Relaxed structures: Sn3Ge2Si7

In Sn3Ge2Si7, one Sn atom in 9 (site 3 of 3) was replaced by Ga or Pb. All runs used one cell of 36 atoms, in which the atoms and the lattice relaxed.

Sn3Ge2Si7 (P3m1), relaxed in r2SCAN+rVV10:
{"group": "P3m1", "cell": {"a": 4.063, "c": 19.964}, "sites": [["Ge", "1a", 0, 0, 0.7574], ["Ge", "1b", "1/3", "2/3", 0.4576], ["Si", "1a", 0, 0, 0.1249], ["Si", "1a", 0, 0, 0.2421], ["Si", "1b", "1/3", "2/3", 0.0896], ["Si", "1b", "1/3", "2/3", 0.5775], ["Si", "1c", "2/3", "1/3", 0.4199], ["Si", "1c", "2/3", "1/3", 0.7946], ["Si", "1c", "2/3", "1/3", 0.9115], ["Sn", "1a", 0, 0, 0.6251], ["Sn", "1b", "1/3", "2/3", 0.9595], ["Sn", "1c", "2/3", "1/3", 0.2902]]}

Ga substituting for Sn (site 3 of 3) in Sn3Ge2Si7 (P3m1), 1 in 9, relaxed in r2SCAN:
{"group": "P31m", "cell": {"a": 7.006, "c": 20.013}, "sites": [["Ga", "1a", 0, 0, 0.0389], ["Ge", "1a", 0, 0, 0.5423], ["Ge", "2b", "1/3", "2/3", 0.5425], ["Ge", "3c", 0, 0.3339, 0.2404], ["Si", "1a", 0, 0, 0.4225], ["Si", "1a", 0, 0, 0.9172], ["Si", "2b", "1/3", "2/3", 0.4229], ["Si", "2b", "1/3", "2/3", 0.9118], ["Si", "3c", 0, 0.3307, 0.8777], ["Si", "3c", 0, 0.3328, 0.7603], ["Si", "3c", 0, 0.6667, 0.5809], ["Si", "3c", 0, 0.6679, 0.2023], ["Si", "3c", 0, 0.686, 0.0855], ["Sn", "2b", "1/3", "2/3", 0.0419], ["Sn", "3c", 0, 0.3339, 0.3728], ["Sn", "3c", 0, 0.6663, 0.7105]]}

Ga substituting for Sn (site 3 of 3) in Sn3Ge2Si7 (P3m1), 1 in 9, relaxed in PBEsol:
{"group": "P31m", "cell": {"a": 6.987, "c": 19.965}, "sites": [["Ga", "1a", 0, 0, 0.0383], ["Ge", "1a", 0, 0, 0.5424], ["Ge", "2b", "1/3", "2/3", 0.5427], ["Ge", "3c", 0, 0.3339, 0.2402], ["Si", "1a", 0, 0, 0.4225], ["Si", "1a", 0, 0, 0.917], ["Si", "2b", "1/3", "2/3", 0.423], ["Si", "2b", "1/3", "2/3", 0.9118], ["Si", "3c", 0, 0.3307, 0.878], ["Si", "3c", 0, 0.3329, 0.7605], ["Si", "3c", 0, 0.6667, 0.581], ["Si", "3c", 0, 0.6677, 0.2022], ["Si", "3c", 0, 0.6868, 0.0854], ["Sn", "2b", "1/3", "2/3", 0.0419], ["Sn", "3c", 0, 0.334, 0.3726], ["Sn", "3c", 0, 0.6664, 0.7105]]}

Pb substituting for Sn (site 3 of 3) in Sn3Ge2Si7 (P3m1), 1 in 9, relaxed in r2SCAN:
{"group": "P31m", "cell": {"a": 7.067, "c": 20.049}, "sites": [["Ge", "1a", 0, 0, 0.4576], ["Ge", "2b", "1/3", "2/3", 0.4576], ["Ge", "3c", 0, 0.3329, 0.7568], ["Pb", "1a", 0, 0, 0.9599], ["Si", "1a", 0, 0, 0.0922], ["Si", "1a", 0, 0, 0.5772], ["Si", "2b", "1/3", "2/3", 0.0898], ["Si", "2b", "1/3", "2/3", 0.5774], ["Si", "3c", 0, 0.3339, 0.1257], ["Si", "3c", 0, 0.3339, 0.2427], ["Si", "3c", 0, 0.661, 0.9106], ["Si", "3c", 0, 0.6659, 0.7941], ["Si", "3c", 0, 0.6668, 0.42], ["Sn", "2b", "1/3", "2/3", 0.9595], ["Sn", "3c", 0, 0.333, 0.6246], ["Sn", "3c", 0, 0.6671, 0.2904]]}

Pb substituting for Sn (site 3 of 3) in Sn3Ge2Si7 (P3m1), 1 in 9, relaxed in PBEsol:
{"group": "P31m", "cell": {"a": 7.055, "c": 19.984}, "sites": [["Ge", "1a", 0, 0, 0.4569], ["Ge", "2b", "1/3", "2/3", 0.4569], ["Ge", "3c", 0, 0.3329, 0.7569], ["Pb", "1a", 0, 0, 0.9602], ["Si", "1a", 0, 0, 0.0926], ["Si", "1a", 0, 0, 0.5768], ["Si", "2b", "1/3", "2/3", 0.0902], ["Si", "2b", "1/3", "2/3", 0.577], ["Si", "3c", 0, 0.334, 0.1256], ["Si", "3c", 0, 0.334, 0.2428], ["Si", "3c", 0, 0.6609, 0.9104], ["Si", "3c", 0, 0.6659, 0.7937], ["Si", "3c", 0, 0.6668, 0.4203], ["Sn", "2b", "1/3", "2/3", 0.9599], ["Sn", "3c", 0, 0.333, 0.6246], ["Sn", "3c", 0, 0.6671, 0.2908]]}

Pb substituting for Sn (site 3 of 3) in Sn3Ge2Si7 (P3m1), 1 in 9, relaxed in r2SCAN+rVV10:
{"group": "P31m", "cell": {"a": 7.047, "c": 19.997}, "sites": [["Ge", "1a", 0, 0, 0.4575], ["Ge", "2b", "1/3", "2/3", 0.4576], ["Ge", "3c", 0, 0.3329, 0.7568], ["Pb", "1a", 0, 0, 0.9599], ["Si", "1a", 0, 0, 0.0922], ["Si", "1a", 0, 0, 0.5772], ["Si", "2b", "1/3", "2/3", 0.0898], ["Si", "2b", "1/3", "2/3", 0.5774], ["Si", "3c", 0, 0.3339, 0.1256], ["Si", "3c", 0, 0.334, 0.2427], ["Si", "3c", 0, 0.6611, 0.9105], ["Si", "3c", 0, 0.6659, 0.7939], ["Si", "3c", 0, 0.6668, 0.4201], ["Sn", "2b", "1/3", "2/3", 0.9596], ["Sn", "3c", 0, 0.333, 0.6247], ["Sn", "3c", 0, 0.6671, 0.2906]]}
